Relaxed structures: InSb3Te6

In InSb3Te6, every Te atom was replaced by S or Se. Each began in the structure of InSb3Te6, and the atoms and the lattice relaxed within its symmetry.

InSb3Te6 (R3m), relaxed in LDA (CP2K):
{"group": "R3m", "cell": {"a": 4.268, "c": 58.612}, "sites": [["In", "3a", 0, 0, 0.8], ["Sb", "3a", 0, 0, 0.1987], ["Sb", "3a", 0, 0, 0.3003], ["Sb", "3a", 0, 0, 0.7003], ["Te", "3a", 0, 0, 0.1078], ["Te", "3a", 0, 0, 0.3958], ["Te", "3a", 0, 0, 0.4987], ["Te", "3a", 0, 0, 0.6043], ["Te", "3a", 0, 0, 0.8943], ["Te", "3a", 0, 0, 0.9998]]}

InSb3S6 (R3m), relaxed in LDA (CP2K):
{"group": "R3m", "cell": {"a": 3.846, "c": 52.376}, "sites": [["In", "3a", 0, 0, 0.2004], ["S", "3a", 0, 0, 0.0002], ["S", "3a", 0, 0, 0.1068], ["S", "3a", 0, 0, 0.3952], ["S", "3a", 0, 0, 0.5018], ["S", "3a", 0, 0, 0.6049], ["S", "3a", 0, 0, 0.8901], ["Sb", "3a", 0, 0, 0.2991], ["Sb", "3a", 0, 0, 0.7005], ["Sb", "3a", 0, 0, 0.8009]]}

InSb3Se6 (R3m), relaxed in LDA (CP2K):
{"group": "R3m", "cell": {"a": 3.998, "c": 54.594}, "sites": [["In", "3a", 0, 0, 0.7998], ["Sb", "3a", 0, 0, 0.1992], ["Sb", "3a", 0, 0, 0.2996], ["Sb", "3a", 0, 0, 0.7006], ["Se", "3a", 0, 0, 0.1087], ["Se", "3a", 0, 0, 0.3956], ["Se", "3a", 0, 0, 0.4984], ["Se", "3a", 0, 0, 0.6042], ["Se", "3a", 0, 0, 0.8941], ["Se", "3a", 0, 0, 0.9997]]}
